Hexagonal ScTi2Zn6 from first principles

ScTi2Zn6 was modelled from ScZr2Zn6 (P6/mmm) by replacing Zr by Ti.

How was it computed?
Our DFT code relaxed the cell in r2SCAN, with our DFT code's soft PAW datasets, plane waves to 500 eV, Gaussian smearing of 0.1 eV. That geometry also served for the hybrid HSE06 (our DFT code). A copy was also relaxed with PBEsol (our DFT code) and the machine-learned potential PET-OMat-S.

Computing times, on virtual CPUs of a shared AMD EPYC server
Method | k-points | One run
r2SCAN (our DFT code) | 5×5×11 | 29 s on 1 CPU
PBEsol (our DFT code) | 5×5×11 | 17 s on 1 CPU
LAK (VASP) | 5×5×11 | not given
TM (VASP) | 5×5×11 | not given
HSE06 (our DFT code) | 5×5×10 | 2.1 min on 6 CPUs
PET-OMat-S | n/a | under 1 s on 1 CPU
PBEsol+DMFT (w2dynamics) | 14×6×6 | not given
One run is the wall time to compute the 9-atom cell from scratch, at fixed geometry with those k-points, plus any analysis of its bands, orbitals and charges, which differs between methods. DMFT's k-points and times are for primitive cells, which can have fewer atoms, and one run covers its bands and all the iterations of its loop.

HSE06 tends to make a metal's bands too wide and its moments too large, so a GGA is often nearer to measurement. The density of states is a broadened average over interpolated bands, and can be 20% or more from the value at the Fermi level itself.

Where are the atoms?
The crystal is hexagonal (P6/mmm). Its primitive cell in extended XYZ format, in Å:
9
Lattice="7.3752 0 0 -3.6876 6.3871 0 0 0 2.9681" pbc="T T T"
Sc 0 0 0
Zn 2.486 0 1.484
Zn 4.889 0 1.484
Zn 1.243 2.153 1.484
Zn 2.445 4.234 1.484
Zn -1.243 2.153 1.484
Zn -2.445 4.234 1.484
Ti 0 4.258 0
Ti 3.688 2.129 0

What does the calculation predict?
Property | Method and value
Formation energy (eV/atom) | r2SCAN gives −0.273, PBEsol gives −0.253, PET-OMat-S gives −0.239
Volume per atom (Å³) | r2SCAN gives 15.53, PBEsol gives 15.20, PET-OMat-S gives 16.04
Bulk modulus (GPa) | PBEsol gives 107, PET-OMat-S gives 91
Density of states at E_F (states/eV per atom) | r2SCAN gives 0.72, HSE06 gives 0.50, PBEsol gives 0.82
Shear modulus (GPa) | PBEsol gives 65, PET-OMat-S gives 54
Debye temperature from elasticity (K) | PBEsol gives 423, PET-OMat-S gives 388
Highest phonon at Γ (cm⁻¹) | PBEsol gives 261, PET-OMat-S gives 249

It has no band gap in r2SCAN. It has none in HSE06 either. Dynamical mean-field theory (PBEsol+DMFT in w2dynamics; U = 3.7 eV and J = 0.57 eV on Ti d) describes the paramagnet at 600 K. Such results depend on U and J. The paramagnet is a Fermi liquid. It has a mass enhancement of 1.4 and no large unscreened d moment.

What is known of its stability?
At 0 K, PBEsol in the program GPAW finds no imaginary vibration at the zone centre.